Relaxed structures: SrY2S3

Films of SrY2S3 with (11-20) faces were cut to different thicknesses. Each has the bulk's composition, and bare surfaces. Indices refer to the conventional cell of the ordered crystal (P-3m1). The in-plane lattice was held at the bulk's, and all atoms relaxed.

The (11-20) surface of SrY2S3 (P-3m1), 4.0 Å film, relaxed in r2SCAN:
12
Lattice="9.891 0 0 0 6.9335 0 0 0 14.9758" pbc="T T F"
S 4.946 3.467 6.303
Sr 0 3.467 6.438
S 8.148 0.941 6.492
S 1.743 5.992 6.492
Y 3.4 1.233 6.949
Y 6.491 5.701 6.949
Y 6.491 2.234 8.027
Y 3.4 4.699 8.027
Sr 0 0 8.538
S 1.743 2.525 8.484
S 8.148 4.408 8.484
S 4.946 0 8.673

The (11-20) surface of SrY2S3 (P-3m1), 4.0 Å film, relaxed in PBEsol:
12
Lattice="9.779 0 0 0 6.8443 0 0 0 14.9758" pbc="T T F"
S 4.889 3.422 6.319
S 8.059 0.933 6.488
Sr 0 3.422 6.451
S 1.72 5.912 6.488
Y 3.352 1.216 6.945
Y 6.427 5.629 6.945
Y 6.427 2.207 8.031
Y 3.352 4.638 8.031
Sr 0 0 8.524
S 1.72 2.49 8.488
S 8.059 4.355 8.488
S 4.889 0 8.657

The (11-20) surface of SrY2S3 (P-3m1), 5.9 Å film, relaxed in r2SCAN:
18
Lattice="9.891 0 0 0 6.9335 0 0 0 16.9516" pbc="T T F"
S 8.051 1.067 6.428
Sr 0 3.467 6.388
S 1.84 5.867 6.428
S 4.946 3.467 6.498
Y 3.422 1.167 6.729
Y 6.469 5.766 6.729
Sr 0 0 8.476
S 4.946 0 8.476
Y 6.515 2.207 8.476
S 1.765 2.397 8.476
S 8.126 4.536 8.476
Y 3.376 4.726 8.476
Y 3.422 1.167 10.223
Y 6.469 5.766 10.223
S 8.051 1.067 10.524
S 4.946 3.467 10.453
S 1.84 5.867 10.524
Sr 0 3.467 10.564

The (11-20) surface of SrY2S3 (P-3m1), 5.9 Å film, relaxed in PBEsol:
18
Lattice="9.779 0 0 0 6.8443 0 0 0 16.9516" pbc="T T F"
S 7.959 1.054 6.437
Sr 0 3.422 6.437
S 1.82 5.791 6.437
S 4.889 3.422 6.508
Y 3.384 1.151 6.744
Y 6.395 5.693 6.744
Sr 0 0 8.476
S 4.889 0 8.476
Y 6.443 2.183 8.476
S 1.752 2.36 8.476
S 8.027 4.484 8.476
Y 3.336 4.661 8.476
Y 3.384 1.151 10.208
Y 6.395 5.693 10.208
S 4.889 3.422 10.444
S 7.959 1.054 10.514
Sr 0 3.422 10.515
S 1.82 5.791 10.514

The (11-20) surface of SrY2S3 (P-3m1), 7.9 Å film, relaxed in r2SCAN:
24
Lattice="9.891 0 0 0 6.9335 0 0 0 18.9273" pbc="T T F"
S 8.032 1.091 6.412
Sr 0 3.467 6.416
S 4.946 3.467 6.437
S 1.859 5.842 6.412
Y 3.507 1.087 6.687
Y 6.384 5.847 6.687
Sr 0 0 8.361
S 1.793 2.34 8.427
Y 6.497 2.277 8.43
S 8.098 4.593 8.427
Y 3.394 4.657 8.43
S 4.946 0 8.616
S 4.946 3.467 10.311
S 8.098 1.127 10.501
Y 3.394 1.19 10.497
Y 6.497 5.744 10.497
S 1.793 5.807 10.501
Sr 0 3.467 10.567
Y 6.384 2.38 12.24
Y 3.507 4.553 12.24
Sr 0 0 12.512
S 4.946 0 12.491
S 1.859 2.375 12.516
S 8.032 4.558 12.516

The (11-20) surface of SrY2S3 (P-3m1), 7.9 Å film, relaxed in PBEsol:
24
Lattice="9.779 0 0 0 6.8443 0 0 0 18.9273" pbc="T T F"
S 7.917 1.054 6.417
S 1.862 5.79 6.417
Sr 0 3.422 6.453
S 4.889 3.422 6.472
Y 3.426 1.125 6.804
Y 6.353 5.719 6.804
Sr 0 0 8.366
Y 6.439 2.234 8.443
Y 3.34 4.61 8.443
S 1.745 2.338 8.455
S 8.034 4.506 8.455
S 4.889 0 8.628
S 4.889 3.422 10.299
S 8.034 1.084 10.472
Y 3.34 1.188 10.484
Y 6.439 5.657 10.484
S 1.745 5.761 10.472
Sr 0 3.422 10.561
Y 6.353 2.297 12.123
Y 3.426 4.547 12.123
Sr 0 0 12.474
S 4.889 0 12.456
S 1.862 2.368 12.51
S 7.917 4.476 12.51
